Relaxed structures: Pt2Cu

In Pt2Cu, every Pt atom was replaced by Ru, Pd or Ag. Each began in the structure of Pt2Cu, and the atoms and the lattice relaxed within its symmetry.

Pt2Cu (P63/mmc), relaxed in AM05 (VASP):
{"group": "P6_3/mmc", "cell": {"a": 2.699, "c": 13.204}, "sites": [["Cu", "2b", 0, 0, 0.25], ["Pt", "4f", "1/3", "2/3", 0.0899]]}

Pt2Cu (P63/mmc), relaxed in TPSS (VASP):
{"group": "P6_3/mmc", "cell": {"a": 2.724, "c": 13.299}, "sites": [["Cu", "2b", 0, 0, 0.25], ["Pt", "4f", "1/3", "2/3", 0.0901]]}

Pt2Cu (P63/mmc), relaxed in r2SCAN-L (VASP):
{"group": "P6_3/mmc", "cell": {"a": 2.746, "c": 13.398}, "sites": [["Cu", "2b", 0, 0, 0.25], ["Pt", "4f", "1/3", "2/3", 0.0908]]}

Pt2Cu (P63/mmc), relaxed in HSE06 (our DFT code):
{"group": "P6_3/mmc", "cell": {"a": 2.706, "c": 13.461}, "sites": [["Cu", "2b", 0, 0, 0.25], ["Pt", "4f", "1/3", "2/3", 0.0901]]}

Ru2Cu (P63/mmc), relaxed in r2SCAN (our DFT code):
{"group": "P6_3/mmc", "cell": {"a": 2.663, "c": 12.867}, "sites": [["Cu", "2b", 0, 0, 0.25], ["Ru", "4f", "1/3", "2/3", 0.08]]}

Ru2Cu (P63/mmc), relaxed in PBEsol (our DFT code):
{"group": "P6_3/mmc", "cell": {"a": 2.651, "c": 12.805}, "sites": [["Cu", "2b", 0, 0, 0.25], ["Ru", "4f", "1/3", "2/3", 0.0803]]}

Ru2Cu (P63/mmc), relaxed in AM05 (VASP):
{"group": "P6_3/mmc", "cell": {"a": 2.64, "c": 12.794}, "sites": [["Cu", "2b", 0, 0, 0.25], ["Ru", "4f", "1/3", "2/3", 0.0798]]}

Ru2Cu (P63/mmc), relaxed in TPSS (VASP):
{"group": "P6_3/mmc", "cell": {"a": 2.663, "c": 12.874}, "sites": [["Cu", "2b", 0, 0, 0.25], ["Ru", "4f", "1/3", "2/3", 0.0801]]}

Ru2Cu (P63/mmc), relaxed in r2SCAN-L (VASP):
{"group": "P6_3/mmc", "cell": {"a": 2.683, "c": 12.959}, "sites": [["Cu", "2b", 0, 0, 0.25], ["Ru", "4f", "1/3", "2/3", 0.0801]]}

Ru2Cu (P63/mmc), relaxed in HSE06 (our DFT code):
{"group": "P6_3/mmc", "cell": {"a": 2.661, "c": 12.897}, "sites": [["Cu", "2b", 0, 0, 0.25], ["Ru", "4f", "1/3", "2/3", 0.0774]]}

Pd2Cu (P63/mmc), relaxed in r2SCAN (our DFT code):
{"group": "P6_3/mmc", "cell": {"a": 2.719, "c": 13.033}, "sites": [["Cu", "2b", 0, 0, 0.25], ["Pd", "4f", "1/3", "2/3", 0.0895]]}

Pd2Cu (P63/mmc), relaxed in PBEsol (our DFT code):
{"group": "P6_3/mmc", "cell": {"a": 2.696, "c": 12.979}, "sites": [["Cu", "2b", 0, 0, 0.25], ["Pd", "4f", "1/3", "2/3", 0.0889]]}

Pd2Cu (P63/mmc), relaxed in AM05 (VASP):
{"group": "P6_3/mmc", "cell": {"a": 2.69, "c": 12.982}, "sites": [["Cu", "2b", 0, 0, 0.25], ["Pd", "4f", "1/3", "2/3", 0.0887]]}

Pd2Cu (P63/mmc), relaxed in TPSS (VASP):
{"group": "P6_3/mmc", "cell": {"a": 2.714, "c": 13.058}, "sites": [["Cu", "2b", 0, 0, 0.25], ["Pd", "4f", "1/3", "2/3", 0.0887]]}

Pd2Cu (P63/mmc), relaxed in r2SCAN-L (VASP):
{"group": "P6_3/mmc", "cell": {"a": 2.743, "c": 13.134}, "sites": [["Cu", "2b", 0, 0, 0.25], ["Pd", "4f", "1/3", "2/3", 0.0893]]}

Pd2Cu (P63/mmc), relaxed in HSE06 (our DFT code):
{"group": "P6_3/mmc", "cell": {"a": 2.725, "c": 13.137}, "sites": [["Cu", "2b", 0, 0, 0.25], ["Pd", "4f", "1/3", "2/3", 0.0893]]}

Ag2Cu (P63/mmc), relaxed in r2SCAN (our DFT code):
{"group": "P6_3/mmc", "cell": {"a": 2.813, "c": 13.563}, "sites": [["Ag", "4f", "1/3", "2/3", 0.0903], ["Cu", "2b", 0, 0, 0.25]]}

Ag2Cu (P63/mmc), relaxed in PBEsol (our DFT code):
{"group": "P6_3/mmc", "cell": {"a": 2.783, "c": 13.454}, "sites": [["Ag", "4f", "1/3", "2/3", 0.0898], ["Cu", "2b", 0, 0, 0.25]]}

Ag2Cu (P63/mmc), relaxed in AM05 (VASP):
{"group": "P6_3/mmc", "cell": {"a": 2.78, "c": 13.466}, "sites": [["Ag", "4f", "1/3", "2/3", 0.0896], ["Cu", "2b", 0, 0, 0.25]]}

Ag2Cu (P63/mmc), relaxed in TPSS (VASP):
{"group": "P6_3/mmc", "cell": {"a": 2.802, "c": 13.548}, "sites": [["Ag", "4f", "1/3", "2/3", 0.0896], ["Cu", "2b", 0, 0, 0.25]]}

Ag2Cu (P63/mmc), relaxed in r2SCAN-L (VASP):
{"group": "P6_3/mmc", "cell": {"a": 2.841, "c": 13.672}, "sites": [["Ag", "4f", "1/3", "2/3", 0.0902], ["Cu", "2b", 0, 0, 0.25]]}

Ag2Cu (P63/mmc), relaxed in HSE06 (our DFT code):
{"group": "P6_3/mmc", "cell": {"a": 2.861, "c": 13.551}, "sites": [["Ag", "4f", "1/3", "2/3", 0.0903], ["Cu", "2b", 0, 0, 0.25]]}

Ag2Cu (P63/mmc), held on the lattice of Pt2Cu, relaxed in r2SCAN (our DFT code):
{"group": "P6_3/mmc", "cell": {"a": 2.718, "c": 13.325}, "sites": [["Ag", "4f", "1/3", "2/3", 0.0898], ["Cu", "2b", 0, 0, 0.25]]}

Ag2Cu (P63/mmc), held on the lattice of Pt2Cu, relaxed in PBEsol (our DFT code):
{"group": "P6_3/mmc", "cell": {"a": 2.707, "c": 13.211}, "sites": [["Ag", "4f", "1/3", "2/3", 0.0895], ["Cu", "2b", 0, 0, 0.25]]}

Ag2Cu (P63/mmc), held on the lattice of Pt2Cu, relaxed in AM05 (VASP):
{"group": "P6_3/mmc", "cell": {"a": 2.699, "c": 13.204}, "sites": [["Ag", "4f", "1/3", "2/3", 0.0893], ["Cu", "2b", 0, 0, 0.25]]}

Ag2Cu (P63/mmc), held on the lattice of Pt2Cu, relaxed in TPSS (VASP):
{"group": "P6_3/mmc", "cell": {"a": 2.724, "c": 13.299}, "sites": [["Ag", "4f", "1/3", "2/3", 0.0893], ["Cu", "2b", 0, 0, 0.25]]}

Ag2Cu (P63/mmc), held on the lattice of Pt2Cu, relaxed in r2SCAN-L (VASP):
{"group": "P6_3/mmc", "cell": {"a": 2.746, "c": 13.398}, "sites": [["Ag", "4f", "1/3", "2/3", 0.0896], ["Cu", "2b", 0, 0, 0.25]]}

Ag2Cu (P63/mmc), held on the lattice of Pt2Cu, relaxed in HSE06 (our DFT code):
{"group": "P6_3/mmc", "cell": {"a": 2.706, "c": 13.461}, "sites": [["Ag", "4f", "1/3", "2/3", 0.0897], ["Cu", "2b", 0, 0, 0.25]]}
